Relaxed structures: GeSi3O8

A uniaxial stress strained GeSi3O8 along [010]. Positive strain is tensile. Indices refer to the conventional cell of the ordered crystal (Immm). On the tetragonal axes of the simpler crystal in which Si and Ge aren't told apart, [010] is of the type <110>. The atoms and the rest of the lattice relaxed, so that the only stress is the imposed one.

GeSi3O8 (Immm), -1.5% uniaxial strain along [010], relaxed in PBEsol (ABINIT):
{"group": "Immm", "cell": {"a": 5.486, "b": 5.892, "c": 6.022}, "sites": [["Ge", "2a", 0, 0, 0], ["O", "4i", 0, 0, 0.3114], ["O", "4j", 0, 0.5, 0.1915], ["O", "8n", 0.2384, 0.3013, 0.5], ["Si", "2b", 0, 0.5, 0.5], ["Si", "4f", 0.2492, 0, 0.5]]}

GeSi3O8 (Immm), -3% uniaxial strain along [010], relaxed in PBEsol (ABINIT):
{"group": "Immm", "cell": {"a": 5.514, "b": 5.802, "c": 6.015}, "sites": [["Ge", "2a", 0, 0, 0], ["O", "4i", 0, 0, 0.3107], ["O", "4j", 0, 0.5, 0.1919], ["O", "8n", 0.2383, 0.3009, 0.5], ["Si", "2b", 0, 0.5, 0.5], ["Si", "4f", 0.2492, 0, 0.5]]}

GeSi3O8 (Immm), -4.5% uniaxial strain along [010], relaxed in PBEsol (ABINIT):
{"group": "Immm", "cell": {"a": 5.545, "b": 5.713, "c": 6.009}, "sites": [["Ge", "2a", 0, 0, 0], ["O", "4i", 0, 0, 0.3101], ["O", "4j", 0, 0.5, 0.1924], ["O", "8n", 0.2381, 0.3007, 0.5], ["Si", "2b", 0, 0.5, 0.5], ["Si", "4f", 0.2492, 0, 0.5]]}

GeSi3O8 (Immm), -4.5% uniaxial strain along [010], other dimensions held, relaxed in PBEsol (ABINIT):
{"group": "Immm", "cell": {"a": 5.459, "b": 5.713, "c": 6.03}, "sites": [["Ge", "2a", 0, 0, 0], ["O", "4i", 0, 0, 0.3101], ["O", "4j", 0, 0.5, 0.1921], ["O", "8n", 0.2381, 0.3006, 0.5], ["Si", "2b", 0, 0.5, 0.5], ["Si", "4f", 0.2492, 0, 0.5]]}
